Relaxed structures: NpNi2

In NpNi2, one Np atom in 12 was replaced by Zr or La. All runs used one cell of 36 atoms, in which the atoms and the lattice relaxed.

NpNi2 (C2/m), spin-polarized, relaxed in PBEsol:
{"group": "C2/m", "cell": {"a": 8.431, "b": 4.868, "c": 4.921, "beta": 124.82}, "sites": [["Ni", "2b", 0, 0.5, 0], ["Ni", "2d", 0, 0.5, 0.5], ["Ni", "4e", 0.25, 0.25, 0], ["Np", "4i", 0.1313, 0, 0.394]]}

Zr substituting for Np in NpNi2 (C2/m), 1 in 12, spin-polarized, relaxed in PBEsol:
36
Lattice="3.4433 -6.8897 -3.447 3.4433 3.447 6.8897 -6.947 -3.5031 3.5031" pbc="T T T"
Np 1.655 -5.24 -1.644
Ni 0.825 -7.774 -0.828
Np 0.105 -3.359 -0.087
Ni -2.667 -9.503 0.93
Ni -0.934 -7.729 0.934
Ni 0.811 -6.044 0.906
Ni 2.58 -4.306 0.86
Ni -0.876 -0.879 0.877
Zr -1.732 -5.171 1.726
Np 1.655 -1.801 1.794
Ni -2.613 -7.753 2.616
Ni 2.556 -6.059 2.613
Ni -4.289 -6.049 2.603
Ni 0.811 -4.352 2.598
Ni -0.909 -2.634 2.601
Np 3.472 -3.412 3.397
Np 0.028 0.047 3.413
Np 0.063 -6.989 3.543
Np -3.548 -3.373 3.549
Ni -2.613 -6.061 4.307
Ni -0.934 -4.38 4.284
Ni 0.825 -2.617 4.329
Ni 2.567 -0.875 4.323
Np 1.663 -5.221 5.228
Np -1.781 -1.784 5.223
Np 1.641 1.655 5.237
Ni -0.932 -6.107 6.061
Ni -2.667 -4.375 6.058
Ni -4.375 -2.617 6.108
Ni 2.534 -2.599 6.078
Ni 0.843 -0.905 6.076
Np -0.105 -3.548 6.817
Ni -2.607 -2.654 7.8
Ni -0.842 -0.924 7.815
Ni 0.843 0.815 7.797
Ni -2.607 -0.909 9.545

La substituting for Np in NpNi2 (C2/m), 1 in 12, spin-polarized, relaxed in PBEsol:
36
Lattice="3.4584 -6.9186 -3.4598 3.4584 3.4598 6.9186 -6.9808 -3.5227 3.5227" pbc="T T T"
Np 1.663 -5.261 -1.654
Ni 0.832 -7.814 -0.833
Np 0.092 -3.374 -0.085
Ni -2.676 -9.557 0.934
Ni -0.918 -7.823 0.917
Ni 0.871 -6.101 0.89
Ni 2.581 -4.334 0.874
Ni -0.877 -0.881 0.878
La -1.735 -5.193 1.734
Np 1.663 -1.806 1.802
Ni -4.369 -6.108 2.648
Ni 2.56 -6.086 2.627
Ni 0.871 -4.35 2.642
Ni -0.888 -2.586 2.64
Ni -2.654 -7.841 2.655
Np 3.501 -3.415 3.412
Np 0.043 0.048 3.415
Np 0.055 -7.033 3.573
Np -3.571 -3.398 3.574
Ni 2.581 -0.877 4.34
Ni -2.654 -6.115 4.382
Ni -0.918 -4.377 4.363
Ni 0.832 -2.626 4.355
Np 1.662 -5.251 5.257
Np -1.796 -1.797 5.251
Np 1.65 1.665 5.254
Ni 2.571 -2.64 6.046
Ni 0.819 -0.886 6.044
Ni -0.934 -6.134 6.099
Ni -2.676 -4.393 6.097
Ni -4.393 -2.64 6.135
Np -0.113 -3.573 6.858
Ni -2.632 -2.671 7.841
Ni -0.902 -0.912 7.831
Ni 0.819 0.875 7.805
Ni -2.632 -0.922 9.59
